Computed properties of HfTaCSb (P63mc)

HfTaCSb was derived from HfZrCSb (P63mc) by replacing Zr by Ta.

We optimised the atoms and lattice with plane-wave r2SCAN in our DFT code, keeping the symmetry. For comparison we relaxed it with the hybrid HSE06 (our DFT code).

Computing times, on virtual CPUs of a shared AMD EPYC server
Method | k-points | One run
r2SCAN (our DFT code) | 12×12×3 | 68 s on 1 CPU
r2SCAN+rVV10 (VASP) | 12×12×3 | not given
HSE06 (our DFT code) | 10×10×3 | 54 s on 6 CPUs
HISS+SOC (our DFT code) | 10×10×3 | 3.8 min on 16 CPUs
One run is the wall time to compute the 8-atom cell from scratch, at fixed geometry with those k-points, plus any analysis of its bands, orbitals and charges, which differs between methods.

The formation energy's elemental references include diamond-cubic C. The resistivity is only the part that phonons cause in a perfect, ordered crystal, by the Boltzmann equation with harmonic phonons and no thermal expansion. In tests, half of 74 compounds measured 1.1 to 2 times r2SCAN's value, or 1.2 to 2.1 times PBEsol's, in part from their defects. A quarter measured more, carbides often several times as much, and a few about a third less than was computed. Spin-orbit coupling is left out, and can matter with Hf or Ta: in tests with Ta, W, Re, Ir and Pt, leaving it out put the resistivity 4 to 36% low. The mean over directions is the inverse of the mean conductivity, and is near a polycrystal's value. HSE06 tends to make a metal's bands too wide and its moments too large, so a GGA is often nearer to measurement.

Formation energy (eV/atom): r2SCAN gives −0.643, HSE06 gives −0.667
Volume per atom (Å³): r2SCAN gives 16.52, HSE06 gives 16.41
Resistivity from phonons at 300 K (mean over directions), in μΩ cm: r2SCAN gives 17.3

It has no band gap in r2SCAN, and the states at the Fermi level are mainly Ta d and Hf d. It has none in HSE06 or HISS+SOC either. PBEsol in our DFT code disagrees on the resistivity from phonons at 300 K (mean over directions), giving 22.4 μΩ cm.

At 0 K, r2SCAN finds no imaginary vibration in a supercell of 256 atoms.

{"space_group": "P63mc (No. 186)", "abc_angstrom": [3.422, 3.422, 13.028], "angles": [90, 90, 120], "sites": [["C", "2a", 0, 0, 0.4092], ["Ta", "2b", 0.3333, 0.6667, 0.3272], ["Sb", "2b", 0.6667, 0.3333, 0.1701], ["Hf", "2b", 0.6667, 0.3333, 0.4992]]}